Relaxed structures: Sc5AlN6

In Sc5AlN6, one Sc atom in 15 (site 1 of 3) was replaced by Mn or Hf. All runs used one cell of 36 atoms, in which the atoms and the lattice relaxed.

Sc5AlN6 (C2/m), relaxed in LDA (VASP):
{"group": "C2/m", "cell": {"a": 10.253, "b": 3.095, "c": 8.786, "beta": 115.37}, "sites": [["Al", "2a", 0, 0, 0], ["N", "4i", 0.0026, 0, 0.7568], ["N", "4i", 0.1564, 0.5, 0.0776], ["N", "4i", 0.1674, 0.5, 0.5847], ["Sc", "2c", 0, 0, 0.5], ["Sc", "4i", 0.1638, 0.5, 0.3294], ["Sc", "4i", 0.1692, 0.5, 0.8364]]}

Mn substituting for Sc (site 1 of 3) in Sc5AlN6 (C2/m), 1 in 15, spin-polarized, relaxed in LDA (VASP):
36
Lattice="5.1 -4.6147 -0.0068 5.1 4.6147 -0.0068 -3.7197 0 7.8783" pbc="T T T"
Al 5.138 -1.492 0.015
Al 5.138 1.492 0.015
N 6.424 0 0.511
N 6.388 -3.059 0.59
N 6.388 3.059 0.59
Sc 7.869 -1.519 1.247
Sc 7.869 1.519 1.247
Sc 2.754 0 1.282
N 4.179 -1.533 1.884
N 9.268 0 1.891
N 4.179 1.533 1.884
Sc 5.546 -3.073 2.591
Sc 5.55 0 2.608
Sc 5.546 3.073 2.591
N 6.945 -1.534 3.263
N 1.852 0 3.274
N 6.945 1.534 3.263
Sc 3.239 -1.535 3.946
Sc -1.858 0 3.946
Sc 3.239 1.535 3.946
N -0.464 -1.547 4.613
N -0.464 1.547 4.613
N 4.609 0 4.658
Sc 0.926 -3.085 5.301
Sc 0.951 0 5.291
Sc 0.926 3.085 5.301
N 2.355 -1.475 6.004
N -2.789 0 5.974
N 2.355 1.475 6.004
Mn 3.684 0 6.53
Sc -1.375 -1.563 6.589
Sc -1.375 1.563 6.589
N 5.112 -1.441 7.22
N 5.112 1.441 7.22
N 0.084 0 7.267
Al 6.457 0 7.85

Hf substituting for Sc (site 1 of 3) in Sc5AlN6 (C2/m), 1 in 15, relaxed in LDA (VASP):
36
Lattice="5.1263 -4.642 -0.0071 5.1263 4.642 -0.0071 -3.7392 0 7.9439" pbc="T T T"
Al 5.111 -1.556 0.014
Al 0.021 0 0.014
Al 5.111 1.556 0.014
N 6.425 -3.092 0.6
N 6.445 0 0.596
N 6.425 3.092 0.6
Sc 7.91 -1.555 1.307
Sc 2.778 0 1.298
Sc 7.91 1.555 1.307
N 4.193 -1.546 1.912
N 9.315 0 1.909
N 4.193 1.546 1.912
Sc 5.577 -3.099 2.611
Sc 5.581 0 2.611
Sc 5.577 3.099 2.611
N 6.982 -1.547 3.289
N 1.86 0 3.291
N 6.982 1.547 3.289
Sc 3.26 -1.553 3.948
Sc 3.26 1.553 3.948
Sc -1.866 0 3.97
N -0.465 -1.547 4.642
N -0.465 1.547 4.642
N 4.647 0 4.66
Sc 0.95 -3.086 5.309
Sc 0.924 0 5.304
Sc 0.95 3.086 5.309
N 2.338 -1.531 6.018
N -2.805 0 6.019
N 2.338 1.531 6.018
Sc -1.394 -1.53 6.638
Hf 3.731 0 6.631
Sc -1.394 1.53 6.638
N 0.055 -3.115 7.314
N 0.082 0 7.326
N 0.055 3.115 7.314
